Relaxed structures: Mg3Cd3STe5

One point defect at a time was put into Mg3Cd3STe5: Cd vacancy (next to 3 S and 1 Te); Te vacancy (site 3 of 5); Cd interstitial. The perfect cell has 48 atoms. Its lattice was held, and the atoms relaxed.

Mg3Cd3STe5 (P3m1), relaxed in r2SCAN+D4:
{"group": "P3m1", "cell": {"a": 4.506, "c": 22.091}, "sites": [["Cd", "1a", 0, 0, 0.1731], ["Cd", "1b", "1/3", "2/3", 0.3469], ["Cd", "1c", "2/3", "1/3", 0.4898], ["Mg", "1a", 0, 0, 0.6606], ["Mg", "1b", "1/3", "2/3", 0.8304], ["Mg", "1c", "2/3", "1/3", 0], ["S", "1b", "1/3", "2/3", 0.4618], ["Te", "1a", 0, 0, 0.3004], ["Te", "1a", 0, 0, 0.7868], ["Te", "1b", "1/3", "2/3", 0.9566], ["Te", "1c", "2/3", "1/3", 0.1259], ["Te", "1c", "2/3", "1/3", 0.6179]]}

A neutral Cd vacancy (next to 3 S and 1 Te) in Mg3Cd3STe5 (P3m1), 48-atom cell, spin-polarized, relaxed in r2SCAN:
{"group": "P3m1", "cell": {"a": 9.048, "c": 22.175}, "sites": [["Cd", "1b", "1/3", "2/3", 0.6491], ["Cd", "1c", "2/3", "1/3", 0.8279], ["Cd", "3d", 0.1667, 0.3335, 0.8258], ["Cd", "3d", 0.334, 0.167, 0.6481], ["Cd", "3d", 0.5049, 0.0098, 0.5127], ["Mg", "1a", 0, 0, 0.0002], ["Mg", "1b", "1/3", "2/3", 0.1719], ["Mg", "1c", "2/3", "1/3", 0.3396], ["Mg", "3d", 0.0007, 0.5003, 0.0012], ["Mg", "3d", 0.1715, 0.3431, 0.3414], ["Mg", "3d", 0.3337, 0.1669, 0.1703], ["S", "1b", "1/3", "2/3", 0.5365], ["S", "3d", 0.3501, 0.175, 0.5375], ["Te", "1a", 0, 0, 0.3758], ["Te", "1a", 0, 0, 0.8738], ["Te", "1b", "1/3", "2/3", 0.0452], ["Te", "1c", "2/3", "1/3", 0.2128], ["Te", "1c", "2/3", "1/3", 0.7015], ["Te", "3d", 0.0013, 0.5007, 0.8747], ["Te", "3d", 0.1658, 0.3316, 0.2142], ["Te", "3d", 0.1665, 0.3329, 0.6991], ["Te", "3d", 0.3328, 0.1664, 0.0437], ["Te", "3d", 0.501, 0.0021, 0.3829]]}

A neutral Cd vacancy (next to 3 S and 1 Te) in Mg3Cd3STe5 (P3m1), 48-atom cell, spin-polarized, relaxed in PBEsol (doubtful):
{"group": "P3m1", "cell": {"a": 8.978, "c": 22.046}, "sites": [["Cd", "1b", "1/3", "2/3", 0.647], ["Cd", "1c", "2/3", "1/3", 0.8277], ["Cd", "3d", 0.1669, 0.3338, 0.824], ["Cd", "3d", 0.336, 0.168, 0.6473], ["Cd", "3d", 0.5048, 0.0095, 0.5095], ["Mg", "1a", 0, 0, 0.9987], ["Mg", "1b", "1/3", "2/3", 0.1751], ["Mg", "1c", "2/3", "1/3", 0.3406], ["Mg", "3d", 0.0027, 0.5014, 0.0006], ["Mg", "3d", 0.1568, 0.3137, 0.3434], ["Mg", "3d", 0.3325, 0.1663, 0.17], ["S", "1b", "1/3", "2/3", 0.5348], ["S", "3d", 0.3536, 0.1768, 0.5371], ["Te", "1a", 0, 0, 0.4033], ["Te", "1a", 0, 0, 0.8713], ["Te", "1b", "1/3", "2/3", 0.047], ["Te", "1c", "2/3", "1/3", 0.213], ["Te", "1c", "2/3", "1/3", 0.7016], ["Te", "3d", 0.0024, 0.5012, 0.8731], ["Te", "3d", 0.0034, 0.5017, 0.3815], ["Te", "3d", 0.1649, 0.3297, 0.2159], ["Te", "3d", 0.1667, 0.3333, 0.6976], ["Te", "3d", 0.3328, 0.1664, 0.0427]]}

A neutral Cd vacancy (next to 3 S and 1 Te) in Mg3Cd3STe5 (P3m1), 48-atom cell, spin-polarized, relaxed in r2SCAN+D4:
{"group": "P3m1", "cell": {"a": 9.012, "c": 22.091}, "sites": [["Cd", "1b", "1/3", "2/3", 0.6486], ["Cd", "1c", "2/3", "1/3", 0.8272], ["Cd", "3d", 0.1668, 0.3337, 0.8256], ["Cd", "3d", 0.3332, 0.1666, 0.6473], ["Cd", "3d", 0.5047, 0.0095, 0.512], ["Mg", "1a", 0, 0, 0.0001], ["Mg", "1b", "1/3", "2/3", 0.1732], ["Mg", "1c", "2/3", "1/3", 0.3393], ["Mg", "3d", 0.0011, 0.5005, 0.0013], ["Mg", "3d", 0.1696, 0.3391, 0.3425], ["Mg", "3d", 0.3332, 0.1666, 0.1704], ["S", "1b", "1/3", "2/3", 0.5358], ["S", "3d", 0.3479, 0.174, 0.5364], ["Te", "1a", 0, 0, 0.3821], ["Te", "1a", 0, 0, 0.8736], ["Te", "1b", "1/3", "2/3", 0.046], ["Te", "1c", "2/3", "1/3", 0.2125], ["Te", "1c", "2/3", "1/3", 0.7006], ["Te", "3d", 0.0011, 0.5006, 0.8747], ["Te", "3d", 0.1654, 0.3308, 0.215], ["Te", "3d", 0.1665, 0.3329, 0.6988], ["Te", "3d", 0.3327, 0.1663, 0.0437], ["Te", "3d", 0.501, 0.002, 0.3824]]}

A neutral Te vacancy (site 3 of 5) in Mg3Cd3STe5 (P3m1), 48-atom cell, relaxed in r2SCAN:
{"group": "P3m1", "cell": {"a": 9.048, "c": 22.175}, "sites": [["Cd", "1a", 0, 0, 0.4641], ["Cd", "1b", "1/3", "2/3", 0.652], ["Cd", "1c", "2/3", "1/3", 0.8236], ["Cd", "3d", 0.167, 0.3341, 0.8259], ["Cd", "3d", 0.3291, 0.1646, 0.6484], ["Cd", "3d", 0.5044, 0.0089, 0.5149], ["Mg", "1a", 0, 0, 0.9995], ["Mg", "1b", "1/3", "2/3", 0.1773], ["Mg", "1c", "2/3", "1/3", 0.3389], ["Mg", "3d", 0.0019, 0.501, 0.001], ["Mg", "3d", 0.1654, 0.3309, 0.3466], ["Mg", "3d", 0.3319, 0.166, 0.171], ["S", "1b", "1/3", "2/3", 0.5372], ["S", "3d", 0.3314, 0.1657, 0.5336], ["Te", "1a", 0, 0, 0.8738], ["Te", "1b", "1/3", "2/3", 0.0497], ["Te", "1c", "2/3", "1/3", 0.2132], ["Te", "1c", "2/3", "1/3", 0.6957], ["Te", "3d", 0.1636, 0.3271, 0.22], ["Te", "3d", 0.1662, 0.3324, 0.6985], ["Te", "3d", 0.3324, 0.1662, 0.0451], ["Te", "3d", 0.5005, 0.0009, 0.8745], ["Te", "3d", 0.5017, 0.0033, 0.3844]]}

A neutral Te vacancy (site 3 of 5) in Mg3Cd3STe5 (P3m1), 48-atom cell, relaxed in PBEsol:
{"group": "P3m1", "cell": {"a": 8.978, "c": 22.046}, "sites": [["Cd", "1a", 0, 0, 0.4716], ["Cd", "1b", "1/3", "2/3", 0.6515], ["Cd", "1c", "2/3", "1/3", 0.8225], ["Cd", "3d", 0.1672, 0.3343, 0.8248], ["Cd", "3d", 0.329, 0.1645, 0.6481], ["Cd", "3d", 0.5036, 0.0072, 0.5135], ["Mg", "1a", 0, 0, 0.9981], ["Mg", "1b", "1/3", "2/3", 0.1799], ["Mg", "1c", "2/3", "1/3", 0.3394], ["Mg", "3d", 0.0032, 0.5016, 0.0002], ["Mg", "3d", 0.1584, 0.3168, 0.3494], ["Mg", "3d", 0.3308, 0.1654, 0.171], ["S", "1b", "1/3", "2/3", 0.537], ["S", "3d", 0.3295, 0.1648, 0.5333], ["Te", "1a", 0, 0, 0.8718], ["Te", "1b", "1/3", "2/3", 0.051], ["Te", "1c", "2/3", "1/3", 0.2133], ["Te", "1c", "2/3", "1/3", 0.6946], ["Te", "3d", 0.1628, 0.3256, 0.2219], ["Te", "3d", 0.1663, 0.3326, 0.6978], ["Te", "3d", 0.3323, 0.1661, 0.0446], ["Te", "3d", 0.5005, 0.0009, 0.8729], ["Te", "3d", 0.5008, 0.0015, 0.3846]]}

A neutral Te vacancy (site 3 of 5) in Mg3Cd3STe5 (P3m1), 48-atom cell, relaxed in r2SCAN+D4:
{"group": "P3m1", "cell": {"a": 9.012, "c": 22.091}, "sites": [["Cd", "1a", 0, 0, 0.4651], ["Cd", "1b", "1/3", "2/3", 0.6518], ["Cd", "1c", "2/3", "1/3", 0.8229], ["Cd", "3d", 0.1671, 0.3342, 0.8259], ["Cd", "3d", 0.3283, 0.1642, 0.6478], ["Cd", "3d", 0.5041, 0.0081, 0.5143], ["Mg", "1a", 0, 0, 0.9995], ["Mg", "1b", "1/3", "2/3", 0.1784], ["Mg", "1c", "2/3", "1/3", 0.3391], ["Mg", "3d", 0.0023, 0.5011, 0.0011], ["Mg", "3d", 0.1627, 0.3254, 0.3476], ["Mg", "3d", 0.3315, 0.1658, 0.1712], ["S", "1b", "1/3", "2/3", 0.5369], ["S", "3d", 0.3292, 0.1646, 0.5329], ["Te", "1a", 0, 0, 0.8738], ["Te", "1b", "1/3", "2/3", 0.0503], ["Te", "1c", "2/3", "1/3", 0.2132], ["Te", "1c", "2/3", "1/3", 0.6948], ["Te", "3d", 0.1633, 0.3266, 0.2207], ["Te", "3d", 0.1662, 0.3324, 0.6984], ["Te", "3d", 0.3323, 0.1662, 0.0451], ["Te", "3d", 0.5006, 0.0013, 0.8745], ["Te", "3d", 0.5013, 0.0026, 0.3841]]}

A neutral Cd interstitial in Mg3Cd3STe5 (P3m1), 48-atom cell, relaxed in r2SCAN:
49
Lattice="4.5241 -7.836 0 -9.0482 0 0 0 0 -22.1745" pbc="T T T"
Te -2.455 -3.848 -19.513
Te -0.077 -7.799 -19.429
Te 2.156 -3.932 -19.429
Te -0.04 -0.018 -19.416
Cd -0.197 -5.152 -18.514
Cd -4.626 -5.24 -18.398
Cd -6.822 -1.327 -18.384
Cd -2.335 -1.272 -18.398
Te -0.635 -4.899 -15.732
Te -4.778 -5.246 -15.568
Te -6.781 -1.35 -15.567
Te -2.405 -1.137 -15.568
Cd 1.598 -6.188 -14.917
Cd -4.521 -2.655 -14.468
Cd -2.471 -6.648 -14.375
Cd -0.038 -2.435 -14.375
Cd 3.784 -7.45 -13.311
S 1.727 -6.263 -12.339
S -1.947 -6.6 -11.885
S 0.183 -2.912 -11.885
S -4.343 -2.758 -11.94
Cd -6.6 -4.031 -11.32
Cd -4.37 -0.167 -11.32
Cd -2.038 -4.089 -11.239
Cd -8.434 -0.396 -11.171
Te -6.64 -4.042 -8.479
Te -4.379 -0.127 -8.479
Te -2.14 -4.03 -8.418
Te -8.898 -0.128 -8.425
Mg -4.397 -5.339 -7.517
Mg 0.137 -5.345 -7.548
Mg -6.631 -1.437 -7.511
Mg -2.134 -1.42 -7.517
Te -4.474 -5.301 -4.727
Te 0.059 -5.299 -4.747
Te -6.732 -1.379 -4.731
Te -2.206 -1.373 -4.727
Mg -2.208 -6.599 -3.79
Mg 2.309 -6.598 -3.771
Mg -4.476 -2.681 -3.796
Mg 0.051 -2.687 -3.79
Te -2.283 -6.556 -0.999
Te 2.252 -6.565 -0.98
Te -4.58 -2.621 -1.015
Te -0.023 -2.643 -0.999
Mg -2.319 -3.926 -0.111
Mg 2.229 -3.95 -0.044
Mg -4.549 -0.018 -0.044
Mg -0.013 -0.034 -0.036

A neutral Cd interstitial in Mg3Cd3STe5 (P3m1), 48-atom cell, relaxed in PBEsol:
49
Lattice="4.4891 -7.7753 0 -8.9782 0 0 0 0 -22.0458" pbc="T T T"
Te -2.441 -3.815 -19.37
Te -0.073 -7.734 -19.281
Te 2.136 -3.907 -19.281
Te -0.031 -0.023 -19.273
Cd -0.201 -5.108 -18.381
Cd -4.59 -5.205 -18.276
Cd -6.76 -1.322 -18.261
Cd -2.312 -1.259 -18.276
Te -0.642 -4.854 -15.626
Te -4.743 -5.208 -15.475
Te -6.716 -1.347 -15.475
Te -2.386 -1.125 -15.475
Cd 1.583 -6.139 -14.818
Cd -4.477 -2.64 -14.382
Cd -2.455 -6.603 -14.305
Cd -0.034 -2.409 -14.305
Cd 3.783 -7.409 -13.28
S 1.746 -6.233 -12.267
S -4.308 -2.737 -11.877
S -1.941 -6.554 -11.832
S 0.18 -2.879 -11.832
Cd -6.55 -3.995 -11.28
Cd -4.34 -0.167 -11.28
Cd -2.025 -4.055 -11.197
Cd -8.368 -0.394 -11.108
Te -6.589 -4.007 -8.468
Te -4.349 -0.127 -8.468
Te -2.125 -3.998 -8.403
Te -8.833 -0.125 -8.395
Mg -4.366 -5.292 -7.483
Mg 0.138 -5.304 -7.526
Mg -6.579 -1.426 -7.479
Mg -2.124 -1.41 -7.483
Te -4.443 -5.258 -4.706
Te 0.057 -5.257 -4.737
Te -6.685 -1.365 -4.711
Te -2.192 -1.36 -4.706
Mg -2.19 -6.545 -3.763
Mg -4.445 -2.658 -3.768
Mg 0.048 -2.668 -3.763
Mg 2.287 -6.545 -3.741
Te -2.266 -6.504 -0.984
Te 2.234 -6.514 -0.963
Te -4.553 -2.596 -0.999
Te -0.025 -2.623 -0.984
Mg -2.307 -3.893 -0.087
Mg 2.209 -3.921 -0.013
Mg -4.514 -0.014 -0.013
Mg -0.011 -0.035 -0.011

A neutral Cd interstitial in Mg3Cd3STe5 (P3m1), 48-atom cell, relaxed in r2SCAN+D4:
49
Lattice="4.5059 -7.8044 0 -9.0118 0 0 0 0 -22.0907" pbc="T T T"
Te -0.076 -7.766 -19.35
Te 2.146 -3.918 -19.35
Te -2.449 -3.83 -19.445
Te -0.033 -0.022 -19.343
Cd -0.201 -5.128 -18.439
Cd -4.605 -5.223 -18.327
Cd -6.79 -1.324 -18.305
Cd -2.321 -1.267 -18.327
Te -0.661 -4.862 -15.672
Te -4.77 -5.226 -15.511
Te -6.755 -1.344 -15.502
Te -2.401 -1.123 -15.511
Cd 1.572 -6.152 -14.875
Cd -4.499 -2.646 -14.418
Cd -2.471 -6.62 -14.311
Cd -0.044 -2.416 -14.311
Cd 3.755 -7.412 -13.261
S 1.703 -6.227 -12.302
S -4.31 -2.756 -11.897
S -1.934 -6.581 -11.832
S 0.191 -2.901 -11.832
Cd -6.556 -4.017 -11.281
Cd -4.341 -0.18 -11.281
Cd -2.024 -4.076 -11.2
Cd -8.404 -0.392 -11.132
Te -6.608 -4.027 -8.452
Te -4.359 -0.13 -8.452
Te -2.128 -4.016 -8.388
Te -8.867 -0.125 -8.396
Mg -4.376 -5.318 -7.486
Mg 0.142 -5.326 -7.526
Mg -6.606 -1.43 -7.489
Mg -2.124 -1.417 -7.486
Te -4.454 -5.281 -4.707
Te 0.064 -5.281 -4.734
Te -6.704 -1.374 -4.719
Te -2.195 -1.369 -4.707
Mg -2.194 -6.574 -3.777
Mg 2.302 -6.574 -3.752
Mg -4.458 -2.67 -3.782
Mg 0.055 -2.68 -3.777
Te -2.272 -6.531 -0.996
Te 2.243 -6.539 -0.971
Te -4.564 -2.609 -1.011
Te -0.022 -2.634 -0.996
Mg -2.31 -3.91 -0.114
Mg 2.221 -3.934 -0.037
Mg -4.53 -0.018 -0.037
Mg -0.01 -0.036 -0.035
